Relaxed structures: VMo

In VMo, every V atom was replaced by Ti, Nb or Ta. Each began in the structure of VMo, and the atoms and the lattice relaxed within its symmetry.

VMo (Fd-3m), relaxed in PBEsol+SOC (VASP):
{"group": "Fd-3m", "origin": 2, "cell": {"a": 6.089}, "sites": [["Mo", "8b", 0.125, 0.125, 0.625], ["V", "8a", 0.125, 0.125, 0.125]]}

VMo (Fd-3m), relaxed in r2SCAN-L (VASP):
{"group": "Fd-3m", "origin": 2, "cell": {"a": 6.152}, "sites": [["Mo", "8b", 0.125, 0.125, 0.625], ["V", "8a", 0.125, 0.125, 0.125]]}

VMo (Fd-3m), relaxed in LAK (VASP):
{"group": "Fd-3m", "origin": 2, "cell": {"a": 6.221}, "sites": [["Mo", "8b", 0.125, 0.125, 0.625], ["V", "8a", 0.125, 0.125, 0.125]]}

VMo (Fd-3m), relaxed in HSE06 (our DFT code):
{"group": "Fd-3m", "origin": 2, "cell": {"a": 6.093}, "sites": [["Mo", "8b", 0.125, 0.125, 0.625], ["V", "8a", 0.125, 0.125, 0.125]]}

VMo (Fd-3m), relaxed in HSE03 (our DFT code):
{"group": "Fd-3m", "origin": 2, "cell": {"a": 6.097}, "sites": [["Mo", "8b", 0.125, 0.125, 0.625], ["V", "8a", 0.125, 0.125, 0.125]]}

TiMo (Fd-3m), relaxed in PBEsol+SOC (VASP):
{"group": "Fd-3m", "origin": 2, "cell": {"a": 6.276}, "sites": [["Mo", "8b", 0.125, 0.125, 0.625], ["Ti", "8a", 0.125, 0.125, 0.125]]}

TiMo (Fd-3m), relaxed in r2SCAN-L (VASP):
{"group": "Fd-3m", "origin": 2, "cell": {"a": 6.353}, "sites": [["Mo", "8b", 0.125, 0.125, 0.625], ["Ti", "8a", 0.125, 0.125, 0.125]]}

TiMo (Fd-3m), relaxed in LAK (VASP):
{"group": "Fd-3m", "origin": 2, "cell": {"a": 6.44}, "sites": [["Mo", "8b", 0.125, 0.125, 0.625], ["Ti", "8a", 0.125, 0.125, 0.125]]}

TiMo (Fd-3m), relaxed in HSE03 (our DFT code):
{"group": "Fd-3m", "origin": 2, "cell": {"a": 6.317}, "sites": [["Mo", "8b", 0.125, 0.125, 0.625], ["Ti", "8a", 0.125, 0.125, 0.125]]}

NbMo (Fd-3m), relaxed in PBEsol+SOC (VASP):
{"group": "Fd-3m", "origin": 2, "cell": {"a": 6.384}, "sites": [["Mo", "8b", 0.125, 0.125, 0.625], ["Nb", "8a", 0.125, 0.125, 0.125]]}

NbMo (Fd-3m), relaxed in r2SCAN-L (VASP):
{"group": "Fd-3m", "origin": 2, "cell": {"a": 6.453}, "sites": [["Mo", "8b", 0.125, 0.125, 0.625], ["Nb", "8a", 0.125, 0.125, 0.125]]}

NbMo (Fd-3m), relaxed in LAK (VASP):
{"group": "Fd-3m", "origin": 2, "cell": {"a": 6.533}, "sites": [["Mo", "8b", 0.125, 0.125, 0.625], ["Nb", "8a", 0.125, 0.125, 0.125]]}

NbMo (Fd-3m), relaxed in HSE06 (our DFT code):
{"group": "Fd-3m", "origin": 2, "cell": {"a": 6.397}, "sites": [["Mo", "8b", 0.125, 0.125, 0.625], ["Nb", "8a", 0.125, 0.125, 0.125]]}

NbMo (Fd-3m), relaxed in HSE03 (our DFT code):
{"group": "Fd-3m", "origin": 2, "cell": {"a": 6.401}, "sites": [["Mo", "8b", 0.125, 0.125, 0.625], ["Nb", "8a", 0.125, 0.125, 0.125]]}

TaMo (Fd-3m), relaxed in PBEsol+SOC (VASP):
{"group": "Fd-3m", "origin": 2, "cell": {"a": 6.394}, "sites": [["Mo", "8b", 0.125, 0.125, 0.625], ["Ta", "8a", 0.125, 0.125, 0.125]]}

TaMo (Fd-3m), relaxed in r2SCAN-L (VASP):
{"group": "Fd-3m", "origin": 2, "cell": {"a": 6.46}, "sites": [["Mo", "8b", 0.125, 0.125, 0.625], ["Ta", "8a", 0.125, 0.125, 0.125]]}

TaMo (Fd-3m), relaxed in LAK (VASP):
{"group": "Fd-3m", "origin": 2, "cell": {"a": 6.535}, "sites": [["Mo", "8b", 0.125, 0.125, 0.625], ["Ta", "8a", 0.125, 0.125, 0.125]]}

TaMo (Fd-3m), relaxed in HSE03 (our DFT code):
{"group": "Fd-3m", "origin": 2, "cell": {"a": 6.42}, "sites": [["Mo", "8b", 0.125, 0.125, 0.625], ["Ta", "8a", 0.125, 0.125, 0.125]]}

NbMo (Fd-3m), held on the lattice of VMo, relaxed in r2SCAN (our DFT code):
{"group": "Fd-3m", "origin": 2, "cell": {"a": 6.128}, "sites": [["Mo", "8b", 0.125, 0.125, 0.625], ["Nb", "8a", 0.125, 0.125, 0.125]]}

NbMo (Fd-3m), held on the lattice of VMo, relaxed in PBEsol (our DFT code):
{"group": "Fd-3m", "origin": 2, "cell": {"a": 6.085}, "sites": [["Mo", "8b", 0.125, 0.125, 0.625], ["Nb", "8a", 0.125, 0.125, 0.125]]}

NbMo (Fd-3m), held on the lattice of VMo, relaxed in PBEsol+SOC (VASP):
{"group": "Fd-3m", "origin": 2, "cell": {"a": 6.089}, "sites": [["Mo", "8b", 0.125, 0.125, 0.625], ["Nb", "8a", 0.125, 0.125, 0.125]]}

NbMo (Fd-3m), held on the lattice of VMo, relaxed in r2SCAN-L (VASP):
{"group": "Fd-3m", "origin": 2, "cell": {"a": 6.152}, "sites": [["Mo", "8b", 0.125, 0.125, 0.625], ["Nb", "8a", 0.125, 0.125, 0.125]]}

NbMo (Fd-3m), held on the lattice of VMo, relaxed in LAK (VASP):
{"group": "Fd-3m", "origin": 2, "cell": {"a": 6.221}, "sites": [["Mo", "8b", 0.125, 0.125, 0.625], ["Nb", "8a", 0.125, 0.125, 0.125]]}

NbMo (Fd-3m), held on the lattice of VMo, relaxed in HSE06 (our DFT code):
{"group": "Fd-3m", "origin": 2, "cell": {"a": 6.093}, "sites": [["Mo", "8b", 0.125, 0.125, 0.625], ["Nb", "8a", 0.125, 0.125, 0.125]]}

NbMo (Fd-3m), held on the lattice of VMo, relaxed in HSE03 (our DFT code):
{"group": "Fd-3m", "origin": 2, "cell": {"a": 6.097}, "sites": [["Mo", "8b", 0.125, 0.125, 0.625], ["Nb", "8a", 0.125, 0.125, 0.125]]}
